Relaxed structures: Ga2PAs

The amount of Si in Ga2PAs was varied, by putting it in place of one Ga atom (next to 1 As and 3 P) in cells of 28, 16 and 8 atoms. In each cell the atoms and the lattice relaxed.

Si substituting for Ga (next to 1 As and 3 P) in Ga2PAs (R3m), 7.14% Si, relaxed in PBEsol (VASP):
{"group": "R3", "cell": {"a": 10.395, "c": 19.198}, "sites": [["As", "3a", 0, 0, 0.2112], ["As", "9b", 0.0472, 0.8087, 0.8803], ["As", "9b", 0.1414, 0.4292, 0.2152], ["Ga", "3a", 0, 0, 0.5927], ["Ga", "9b", 0.0458, 0.8071, 0.7528], ["Ga", "9b", 0.0487, 0.8091, 0.2578], ["Ga", "9b", 0.1449, 0.4317, 0.5919], ["Ga", "9b", 0.1453, 0.428, 0.0875], ["P", "3a", 0, 0, 0.7149], ["P", "9b", 0.05, 0.8127, 0.3805], ["P", "9b", 0.1486, 0.4359, 0.7156], ["Si", "3a", 0, 0, 0.0862]]}

Si substituting for Ga (next to 1 As and 3 P) in Ga2PAs (R3m), 12.5% Si, relaxed in PBEsol (VASP):
{"group": "R3m", "cell": {"a": 7.843, "c": 19.151}, "sites": [["As", "3a", 0, 0, 0.499], ["As", "9b", 0.0009, 0.5004, 0.4997], ["Ga", "3a", 0, 0, 0.8778], ["Ga", "9b", 0.004, 0.502, 0.8773], ["Ga", "9b", 0.1681, 0.3362, 0.7058], ["P", "3a", 0, 0, 0], ["P", "9b", 0.0071, 0.5035, 0.0009], ["Si", "3a", 0, 0, 0.3718]]}

Si substituting for Ga (next to 1 As and 3 P) in Ga2PAs (R3m), 25% Si, spin-polarized, relaxed in PBEsol (VASP):
8
Lattice="2.8064 2.8064 0 -2.8064 0 2.8064 5.2708 -8.0772 8.0772" pbc="T T T"
Si 1.305 1.501 1.305
As 2.674 0.133 2.674
P -2.719 -0.087 2.894
Ga 1.273 -1.273 4.079
P 2.63 -2.63 5.436
Ga 1.174 -3.98 6.787
Ga 6.799 -3.993 6.799
As 2.592 -5.398 8.204
